Relaxed structures: HfTiTe4

In HfTiTe4, every Hf atom was replaced by Mo or Sn. Each began in the structure of HfTiTe4, and the atoms and the lattice relaxed within its symmetry.

HfTiTe4 (P2/m), relaxed in r2SCAN+rVV10 (VASP):
{"group": "P2/m", "cell": {"a": 6.662, "b": 3.886, "c": 6.742, "beta": 90.05}, "sites": [["Hf", "1a", 0, 0, 0], ["Te", "2m", 0.2543, 0, 0.341], ["Te", "2n", 0.2617, 0.5, 0.826], ["Ti", "1f", 0, 0.5, 0.5]]}

MoTiTe4 (P2/m), unstable to distortion according to a learned potential, relaxed in r2SCAN+rVV10 (VASP) (doubtful: a missing or small moment may come from starting with too little spin, or none):
{"group": "P2/m", "cell": {"a": 6.329, "b": 3.658, "c": 6.845, "beta": 90.3}, "sites": [["Mo", "1a", 0, 0, 0], ["Te", "2m", 0.3331, 0, 0.7421], ["Te", "2n", 0.1679, 0.5, 0.2568], ["Ti", "1e", 0.5, 0.5, 0]]}

SnTiTe4 (P2/m), relaxed in r2SCAN+rVV10 (VASP):
{"group": "P2/m", "cell": {"a": 6.513, "b": 3.898, "c": 7.218, "beta": 91.27}, "sites": [["Sn", "1a", 0, 0, 0], ["Te", "2m", 0.2537, 0, 0.3494], ["Te", "2n", 0.261, 0.5, 0.8097], ["Ti", "1f", 0, 0.5, 0.5]]}

MoTiTe4 (P2/m), held on the lattice of HfTiTe4, spin-polarized, relaxed in r2SCAN+rVV10 (VASP):
{"group": "P2/m", "cell": {"a": 6.661, "b": 3.886, "c": 6.743, "beta": 90.07}, "sites": [["Mo", "1a", 0, 0, 0], ["Te", "2m", 0.2507, 0, 0.3355], ["Te", "2n", 0.2501, 0.5, 0.8335], ["Ti", "1f", 0, 0.5, 0.5]]}

MoTiTe4 (P2/m), held on the lattice of HfTiTe4, spin-polarized, relaxed in rev-vdW-DF2 (VASP):
{"group": "P2/m", "cell": {"a": 6.591, "b": 3.836, "c": 6.674, "beta": 90.18}, "sites": [["Mo", "1a", 0, 0, 0], ["Te", "2m", 0.2577, 0, 0.3332], ["Te", "2n", 0.2584, 0.5, 0.8358], ["Ti", "1f", 0, 0.5, 0.5]]}
